Tl2NbSCl5 (I4mm)

Tl2NbSCl5 was derived from Tl2TaSCl5 (I4mm) by replacing Ta by Nb.

How was it computed?
VASP relaxed the cell in HSE06, with PBE PAW potentials (S, Cl, Nb_sv, Tl_d), a 500 eV cutoff, Gaussian smearing of 0.02 eV, 25% exact exchange screened at 0.2 1/Å, and energies, forces and stresses corrected to twice the k-points along each axis by r2SCAN's change. A copy was also relaxed with r2SCAN (VASP).

Computing times, on virtual CPUs of a shared Intel Xeon server
Method | k-points | One run
HSE06 (VASP) | 3×3×3 | not given
r2SCAN (VASP) | 6×6×6 | not given
LAK (VASP) | 6×6×6 | not given
rMS-RPBEl (VASP) | 6×6×6 | not given
DD-RSH-CAM (VASP) | 3×3×3 | not given
PBEsol+DMFT (w2dynamics) | 6×6×6 | 13 min on 8 CPUs
One run is the wall time to compute the 9-atom cell from scratch, at fixed geometry with those k-points, plus any analysis of its bands, orbitals and charges, which differs between methods. One run of DD-RSH-CAM (VASP) leaves out the run for its permittivity. Semilocal runs correct the energies, forces and stresses of HSE06 (VASP) for a coarse k-mesh, and a single run's time leaves them out. DMFT's k-points and times are for primitive cells, which can have fewer atoms, and one run covers its bands and all the iterations of its loop.

A machine-learned potential finds that this structure, once disturbed, distorts and gains at least 9 meV per atom. Spin-orbit coupling is left out of the properties listed below, though the crystal holds Tl. The formation energy's elemental references include the S8 molecule. The HSE06 k-mesh is coarse, which can put its gap about 0.05 eV off.

Where are the atoms?
The crystal is tetragonal (I4mm). Its primitive cell in extended XYZ format, in Å:
9
Lattice="-3.4745 3.4745 5.3257 3.4745 -3.4745 5.3257 3.4745 3.4745 -5.3257" pbc="T T T"
S 0 0 0.368
Cl 0 0 5.188
Cl 1.678 1.678 2.834
Cl -1.678 1.678 2.834
Cl 1.797 1.797 -2.491
Cl 1.678 -1.678 2.834
Nb 0 0 2.553
Tl 3.475 0 5.323
Tl 0 3.475 5.323

What does the calculation predict?
Property | Method and value
Band gap (eV) | HSE06 gives 2.87, r2SCAN gives 1.99
Formation energy (eV/atom) | HSE06 gives −1.200, r2SCAN gives −1.332
Volume per atom (Å³) | HSE06 gives 28.58, r2SCAN gives 27.17
Harmonic-mean electron mass (m_e) | HSE06 gives 1.585, r2SCAN gives 1.509

In HSE06 the gap is indirect; the conduction edge is mainly Nb d. rMS-RPBEl in the program VASP disagrees on the volume per atom, giving 34.71 Å³. Local-orbital BLYP in the program SIESTA disagrees on the volume per atom, giving 31.67 Å³. Dynamical mean-field theory (PBEsol+DMFT in w2dynamics; U = 3.1 eV and J = 0.48 eV on Nb d; a static U of 4 eV on Cl p and 3 eV on S p) describes the paramagnet at 600 K. Such results depend on U and J, and a gap is typically 0.6 eV off. The paramagnet is an insulator, whose states are 10% Nb d just below the gap and 76% just above. It has a gap of about 1.9 eV and no large unscreened d moment.

What is known of its stability?
At 0 K, the machine-learned potential PET-MAD-S 1.6 finds it unstable, with imaginary vibration at the zone centre (down to 48i cm⁻¹).